Relaxed structures: In4GaTe5

Films of In4GaTe5 with (010) faces were cut to different thicknesses. Each has the bulk's composition, and bare surfaces. The in-plane lattice was held at the bulk's, and all atoms relaxed.

In4GaTe5 (Immm), relaxed in PBEsol:
{"group": "Immm", "cell": {"a": 4.285, "b": 6.131, "c": 21.555}, "sites": [["Ga", "2a", 0, 0, 0], ["In", "4i", 0, 0, 0.1959], ["In", "4i", 0, 0, 0.4005], ["Te", "2d", 0, 0.5, 0], ["Te", "4j", 0, 0.5, 0.2012], ["Te", "4j", 0, 0.5, 0.4044]]}

The (010) surface of In4GaTe5 (Immm), 6.1 Å film, relaxed in r2SCAN:
20
Lattice="21.7963 0 0 0 4.33 0 0 0 16.0657" pbc="T T F"
Te 0 0 6.24
Te 4.414 0 6.282
Te 17.382 0 6.282
Te 8.789 0 6.434
Te 13.008 0 6.434
In 2.184 2.165 6.657
In 19.613 2.165 6.657
In 6.621 2.165 6.792
In 15.175 2.165 6.792
Ga 10.898 2.165 6.952
Ga 0 0 9.114
In 4.277 0 9.274
In 17.519 0 9.274
In 8.715 0 9.409
In 13.082 0 9.409
Te 2.11 2.165 9.631
Te 19.687 2.165 9.631
Te 6.484 2.165 9.784
Te 10.898 2.165 9.826
Te 15.312 2.165 9.784

The (010) surface of In4GaTe5 (Immm), 6.1 Å film, relaxed in PBEsol:
20
Lattice="21.5556 0 0 0 4.285 0 0 0 16.0657" pbc="T T F"
Te 0 0 6.229
Te 4.371 0 6.286
Te 17.184 0 6.286
Te 8.748 0 6.449
Te 12.808 0 6.449
In 2.169 2.142 6.667
In 19.386 2.142 6.667
In 6.556 2.142 6.809
In 14.999 2.142 6.809
Ga 10.778 2.142 7.008
Ga 0 0 9.058
In 4.221 0 9.257
In 17.334 0 9.257
In 8.609 0 9.398
In 12.947 0 9.398
Te 2.03 2.142 9.616
Te 19.526 2.142 9.616
Te 6.407 2.142 9.78
Te 10.778 2.142 9.837
Te 15.149 2.142 9.78

The (010) surface of In4GaTe5 (Immm), 9.2 Å film, relaxed in r2SCAN:
30
Lattice="21.7963 0 0 0 4.33 0 0 0 19.1315" pbc="T T F"
Te 0 0 6.285
Te 4.413 0 6.302
Te 8.78 0 6.317
Te 13.017 0 6.317
Te 17.383 0 6.302
In 2.17 2.165 6.527
In 6.625 2.165 6.538
In 15.172 2.165 6.538
In 19.626 2.165 6.527
Ga 10.898 2.165 6.647
Ga 0 0 9.566
In 4.31 0 9.566
In 8.723 0 9.566
In 13.073 0 9.566
In 17.486 0 9.566
Te 2.176 2.165 9.566
Te 6.514 2.165 9.566
Te 10.898 2.165 9.566
Te 15.282 2.165 9.566
Te 19.621 2.165 9.566
Ga 10.898 2.165 12.484
In 2.17 2.165 12.605
In 6.625 2.165 12.593
In 15.172 2.165 12.593
In 19.626 2.165 12.605
Te 0 0 12.846
Te 4.413 0 12.829
Te 8.78 0 12.814
Te 13.017 0 12.814
Te 17.383 0 12.829

The (010) surface of In4GaTe5 (Immm), 9.2 Å film, relaxed in PBEsol:
30
Lattice="21.5556 0 0 0 4.285 0 0 0 19.1315" pbc="T T F"
Te 4.342 0 6.334
Te 17.214 0 6.334
Te 0 0 6.376
Te 8.749 0 6.358
Te 12.807 0 6.358
In 2.163 2.142 6.565
In 6.559 2.142 6.556
In 14.996 2.142 6.556
In 19.393 2.142 6.565
Ga 10.778 2.142 6.712
Ga 0 0 9.566
In 4.247 0 9.566
In 8.614 0 9.566
In 12.942 0 9.566
In 17.309 0 9.566
Te 2.083 2.142 9.566
Te 6.427 2.142 9.566
Te 10.778 2.142 9.566
Te 15.129 2.142 9.566
Te 19.472 2.142 9.566
Ga 10.778 2.142 12.42
In 2.163 2.142 12.566
In 6.559 2.142 12.576
In 14.996 2.142 12.576
In 19.393 2.142 12.566
Te 0 0 12.756
Te 4.342 0 12.797
Te 8.749 0 12.773
Te 12.807 0 12.773
Te 17.214 0 12.797

The (010) surface of In4GaTe5 (Immm), 12.3 Å film, relaxed in r2SCAN:
40
Lattice="21.7963 0 0 0 4.33 0 0 0 22.1972" pbc="T T F"
Te 0 0 6.099
Te 4.432 0 6.132
Te 17.364 0 6.132
Te 8.819 0 6.245
Te 12.978 0 6.245
In 2.189 2.165 6.445
In 19.607 2.165 6.445
In 6.637 2.165 6.541
In 15.159 2.165 6.541
Ga 10.898 2.165 6.732
Ga 0 0 9.046
In 4.294 0 9.201
In 17.502 0 9.201
In 8.726 0 9.299
In 13.071 0 9.299
Te 2.144 2.165 9.434
Te 19.652 2.165 9.434
Te 6.524 2.165 9.536
Te 15.272 2.165 9.536
Te 10.898 2.165 9.575
Te 0 0 12.622
Te 4.374 0 12.661
Te 17.423 0 12.661
Te 8.754 0 12.763
Te 13.042 0 12.763
In 2.172 2.165 12.898
In 19.624 2.165 12.898
In 6.604 2.165 12.997
In 15.192 2.165 12.997
Ga 10.898 2.165 13.151
Ga 0 0 15.465
In 4.261 0 15.656
In 17.536 0 15.656
In 8.709 0 15.753
In 13.088 0 15.753
Te 2.079 2.165 15.952
Te 19.717 2.165 15.952
Te 6.466 2.165 16.065
Te 10.898 2.165 16.098
Te 15.33 2.165 16.065

The (010) surface of In4GaTe5 (Immm), 12.3 Å film, relaxed in PBEsol:
40
Lattice="21.5556 0 0 0 4.285 0 0 0 22.1972" pbc="T T F"
Te 0 0 6.186
Te 4.373 0 6.208
Te 17.183 0 6.208
Te 8.765 0 6.338
Te 12.791 0 6.338
In 2.175 2.142 6.529
In 19.381 2.142 6.529
In 6.569 2.142 6.62
In 14.986 2.142 6.62
Ga 10.778 2.142 6.86
Ga 0 0 9.094
In 4.24 0 9.258
In 17.316 0 9.258
In 8.623 0 9.362
In 12.933 0 9.362
Te 2.061 2.142 9.489
Te 19.494 2.142 9.489
Te 6.443 2.142 9.594
Te 15.113 2.142 9.594
Te 10.778 2.142 9.675
Te 0 0 12.522
Te 4.335 0 12.604
Te 17.22 0 12.604
Te 8.716 0 12.708
Te 12.839 0 12.708
In 2.155 2.142 12.835
In 19.401 2.142 12.835
In 6.538 2.142 12.939
In 15.018 2.142 12.939
Ga 10.778 2.142 13.103
Ga 0 0 15.337
In 4.208 0 15.577
In 17.347 0 15.577
In 8.603 0 15.669
In 12.953 0 15.669
Te 2.013 2.142 15.859
Te 19.543 2.142 15.859
Te 6.405 2.142 15.989
Te 10.778 2.142 16.011
Te 15.15 2.142 15.989
